Relaxed structures: Al3InPAs2Sb

One point defect at a time was put into Al3InPAs2Sb: Sb-on-P antisite; In-on-Al antisite (next to 2 As, 2 P and 2 Sb). The perfect cell has 32 atoms. Its lattice was held, and the atoms relaxed.

A neutral Sb-on-P antisite in Al3InPAs2Sb (Amm2), 32-atom cell, relaxed in r2SCAN:
{"group": "Imm2", "cell": {"a": 10.799, "b": 15.118, "c": 7.898}, "sites": [["Al", "4c", 0.2413, 0.5, 0.0273], ["Al", "4c", 0.247, 0.5, 0.5435], ["Al", "4d", 0, 0.137, 0.224], ["Al", "4d", 0, 0.3738, 0.1971], ["Al", "8e", 0.2356, 0.2473, 0.0181], ["As", "8e", 0.2376, 0.372, 0.2509], ["As", "8e", 0.2416, 0.1271, 0.2656], ["In", "4d", 0, 0.1313, 0.7379], ["In", "4d", 0, 0.3778, 0.7625], ["P", "2b", 0, 0.5, 0.005], ["P", "4d", 0, 0.2485, 0.0011], ["Sb", "2a", 0, 0, 0.461], ["Sb", "2a", 0, 0, 0.9958], ["Sb", "2b", 0, 0.5, 0.4634], ["Sb", "4d", 0, 0.2598, 0.4748]]}

A neutral Sb-on-P antisite in Al3InPAs2Sb (Amm2), 32-atom cell, relaxed in PBEsol:
{"group": "Imm2", "cell": {"a": 10.715, "b": 15.043, "c": 7.872}, "sites": [["Al", "4c", 0.2403, 0.5, 0.0286], ["Al", "4c", 0.2473, 0.5, 0.5419], ["Al", "4d", 0, 0.1371, 0.2166], ["Al", "4d", 0, 0.373, 0.1897], ["Al", "8e", 0.2353, 0.2481, 0.0237], ["As", "8e", 0.238, 0.3736, 0.2634], ["As", "8e", 0.2412, 0.1269, 0.2745], ["In", "4d", 0, 0.1311, 0.7308], ["In", "4d", 0, 0.3789, 0.7564], ["P", "2b", 0, 0.5, 0.0014], ["P", "4d", 0, 0.2485, 0.9939], ["Sb", "2a", 0, 0, 0.4534], ["Sb", "2a", 0, 0, 0.9912], ["Sb", "2b", 0, 0.5, 0.4555], ["Sb", "4d", 0, 0.2607, 0.468]]}

A neutral In-on-Al antisite (next to 2 As, 2 P and 2 Sb) in Al3InPAs2Sb (Amm2), 32-atom cell, relaxed in r2SCAN:
{"group": "Imm2", "cell": {"a": 10.799, "b": 15.118, "c": 7.898}, "sites": [["Al", "2a", 0, 0, 0.2089], ["Al", "4d", 0, 0.2511, 0.208], ["Al", "8e", 0.2379, 0.3737, 0.0095], ["Al", "8e", 0.2388, 0.1247, 0.0165], ["As", "4c", 0.2413, 0, 0.2634], ["As", "4c", 0.2479, 0, 0.7684], ["As", "8e", 0.2397, 0.2509, 0.2556], ["In", "2a", 0, 0, 0.7592], ["In", "2b", 0, 0.5, 0.2208], ["In", "2b", 0, 0.5, 0.7519], ["In", "4d", 0, 0.2433, 0.7633], ["P", "4d", 0, 0.1249, 0.0133], ["P", "4d", 0, 0.3702, 0.9959], ["Sb", "4d", 0, 0.1242, 0.4715], ["Sb", "4d", 0, 0.3655, 0.4827]]}

A neutral In-on-Al antisite (next to 2 As, 2 P and 2 Sb) in Al3InPAs2Sb (Amm2), 32-atom cell, relaxed in PBEsol:
{"group": "Imm2", "cell": {"a": 10.715, "b": 15.043, "c": 7.872}, "sites": [["Al", "2a", 0, 0, 0.2009], ["Al", "4d", 0, 0.2514, 0.1992], ["Al", "8e", 0.2373, 0.3744, 0.0192], ["Al", "8e", 0.2382, 0.1251, 0.0237], ["As", "4c", 0.2403, 0, 0.2688], ["As", "4c", 0.2488, 0, 0.7727], ["As", "8e", 0.2397, 0.2509, 0.2655], ["In", "2a", 0, 0, 0.7511], ["In", "2b", 0, 0.5, 0.212], ["In", "2b", 0, 0.5, 0.7457], ["In", "4d", 0, 0.2429, 0.7559], ["P", "4d", 0, 0.1248, 0.0059], ["P", "4d", 0, 0.3704, 0.9885], ["Sb", "4d", 0, 0.1248, 0.4623], ["Sb", "4d", 0, 0.3657, 0.4751]]}
